Relaxed structures: SrPbSn2O6

In SrPbSn2O6, every Sn atom was replaced by Ti or Nb. Each began in the structure of SrPbSn2O6, and the atoms and the lattice relaxed within its symmetry.

SrPbSn2O6 (I-42m), unstable to distortion according to a learned potential, relaxed in r2SCAN (VASP):
{"group": "I-42m", "cell": {"a": 5.7, "c": 8.263}, "sites": [["O", "4c", 0, 0.5, 0], ["O", "8i", 0.1994, 0.1994, 0.2519], ["Pb", "2a", 0, 0, 0], ["Sn", "4d", 0, 0.5, 0.25], ["Sr", "2b", 0, 0, 0.5]]}

SrPbTi2O6 (I-42m), unstable to distortion according to a learned potential, relaxed in r2SCAN (VASP):
{"group": "I-42m", "cell": {"a": 5.548, "c": 7.866}, "sites": [["O", "4c", 0, 0.5, 0], ["O", "8i", 0.2349, 0.2349, 0.2502], ["Pb", "2a", 0, 0, 0], ["Sr", "2b", 0, 0, 0.5], ["Ti", "4d", 0, 0.5, 0.25]]}

SrPbNb2O6 (I-42m), relaxed in r2SCAN (VASP):
{"group": "I-42m", "cell": {"a": 5.704, "c": 8.129}, "sites": [["Nb", "4d", 0, 0.5, 0.25], ["O", "4c", 0, 0.5, 0], ["O", "8i", 0.2221, 0.2221, 0.2503], ["Pb", "2a", 0, 0, 0], ["Sr", "2b", 0, 0, 0.5]]}

SrPbTi2O6 (I-42m), held on the lattice of SrPbSn2O6, relaxed in r2SCAN (VASP):
{"group": "I-42m", "cell": {"a": 5.699, "c": 8.264}, "sites": [["O", "4c", 0, 0.5, 0], ["O", "8i", 0.241, 0.241, 0.2499], ["Pb", "2a", 0, 0, 0], ["Sr", "2b", 0, 0, 0.5], ["Ti", "4d", 0, 0.5, 0.25]]}

SrPbTi2O6 (I-42m), held on the lattice of SrPbSn2O6, relaxed in PBE (VASP):
{"group": "I-42m", "cell": {"a": 5.756, "c": 8.379}, "sites": [["O", "4c", 0, 0.5, 0], ["O", "8i", 0.2393, 0.2393, 0.25], ["Pb", "2a", 0, 0, 0], ["Sr", "2b", 0, 0, 0.5], ["Ti", "4d", 0, 0.5, 0.25]]}
